Relaxed structures: CdZn2In2O6

In CdZn2In2O6, every In atom was replaced by Al, Sc or Ga. Each began in the structure of CdZn2In2O6, and the atoms and the lattice relaxed within its symmetry.

CdZn2Al2O6 (R3m), relaxed in PBEsol (VASP):
{"group": "R3m", "cell": {"a": 3.143, "c": 42.914}, "sites": [["Al", "3a", 0, 0, 0.8653], ["Al", "3a", 0, 0, 0.9937], ["Cd", "3a", 0, 0, 0.7323], ["O", "3a", 0, 0, 0.0923], ["O", "3a", 0, 0, 0.1995], ["O", "3a", 0, 0, 0.3065], ["O", "3a", 0, 0, 0.6816], ["O", "3a", 0, 0, 0.8213], ["O", "3a", 0, 0, 0.9105], ["Zn", "3a", 0, 0, 0.1371], ["Zn", "3a", 0, 0, 0.26]]}

CdZn2Sc2O6 (R3m), relaxed in PBEsol (VASP):
{"group": "R3m", "cell": {"a": 3.366, "c": 43.114}, "sites": [["Cd", "3a", 0, 0, 0.2651], ["O", "3a", 0, 0, 0.0857], ["O", "3a", 0, 0, 0.1841], ["O", "3a", 0, 0, 0.3155], ["O", "3a", 0, 0, 0.6937], ["O", "3a", 0, 0, 0.8012], ["O", "3a", 0, 0, 0.9099], ["Sc", "3a", 0, 0, 0.0051], ["Sc", "3a", 0, 0, 0.1353], ["Zn", "3a", 0, 0, 0.7392], ["Zn", "3a", 0, 0, 0.8651]]}

CdZn2Ga2O6 (R3m), relaxed in PBEsol (VASP):
{"group": "R3m", "cell": {"a": 3.233, "c": 42.924}, "sites": [["Cd", "3a", 0, 0, 0.7335], ["Ga", "3a", 0, 0, 0.865], ["Ga", "3a", 0, 0, 0.9941], ["O", "3a", 0, 0, 0.0917], ["O", "3a", 0, 0, 0.1993], ["O", "3a", 0, 0, 0.306], ["O", "3a", 0, 0, 0.6829], ["O", "3a", 0, 0, 0.8191], ["O", "3a", 0, 0, 0.912], ["Zn", "3a", 0, 0, 0.1366], ["Zn", "3a", 0, 0, 0.2597]]}

CdZn2Ga2O6 (R3m), held on the lattice of CdZn2In2O6, relaxed in PBEsol (VASP):
{"group": "R3m", "cell": {"a": 3.46, "c": 42.952}, "sites": [["Cd", "3a", 0, 0, 0.2641], ["Ga", "3a", 0, 0, 0.006], ["Ga", "3a", 0, 0, 0.135], ["O", "3a", 0, 0, 0.0885], ["O", "3a", 0, 0, 0.1811], ["O", "3a", 0, 0, 0.3173], ["O", "3a", 0, 0, 0.6943], ["O", "3a", 0, 0, 0.8013], ["O", "3a", 0, 0, 0.9086], ["Zn", "3a", 0, 0, 0.7419], ["Zn", "3a", 0, 0, 0.8618]]}
